Relaxed structures: Li3N

Biaxial strain was applied to Li3N in the (10-10) plane. Positive strain is tensile. The atoms and the rest of the lattice relaxed, so that the only stress is the imposed one.

Li3N (P6/mmm), -3% biaxial strain in the (10-10) plane, relaxed in PBEsol (VASP):
{"group": "Cmmm", "cell": {"a": 3.501, "b": 6.315, "c": 3.734}, "sites": [["Li", "2d", 0, 0, 0.5], ["Li", "4i", 0, 0.3357, 0], ["N", "2a", 0, 0, 0]]}

Li3N (P6/mmm), -1.5% biaxial strain in the (10-10) plane, relaxed in PBEsol (VASP):
{"group": "Cmmm", "cell": {"a": 3.555, "b": 6.281, "c": 3.792}, "sites": [["Li", "2d", 0, 0, 0.5], ["Li", "4i", 0, 0.3345, 0], ["N", "2a", 0, 0, 0]]}

Li3N (P6/mmm), +1.5% biaxial strain in the (10-10) plane, relaxed in PBEsol (VASP):
{"group": "Cmmm", "cell": {"a": 3.663, "b": 6.227, "c": 3.907}, "sites": [["Li", "2d", 0, 0, 0.5], ["Li", "4i", 0, 0.3321, 0], ["N", "2a", 0, 0, 0]]}

Li3N (P6/mmm), +3% biaxial strain in the (10-10) plane, relaxed in PBEsol (VASP):
{"group": "Cmmm", "cell": {"a": 3.717, "b": 6.205, "c": 3.965}, "sites": [["Li", "2d", 0, 0, 0.5], ["Li", "4i", 0, 0.3309, 0], ["N", "2a", 0, 0, 0]]}

Li3N (P6/mmm), +3% biaxial strain in the (10-10) plane, other dimensions held, relaxed in PBEsol (VASP):
{"group": "Cmmm", "cell": {"a": 3.717, "b": 6.251, "c": 3.965}, "sites": [["Li", "2d", 0, 0, 0.5], ["Li", "4i", 0, 0.3313, 0], ["N", "2a", 0, 0, 0]]}
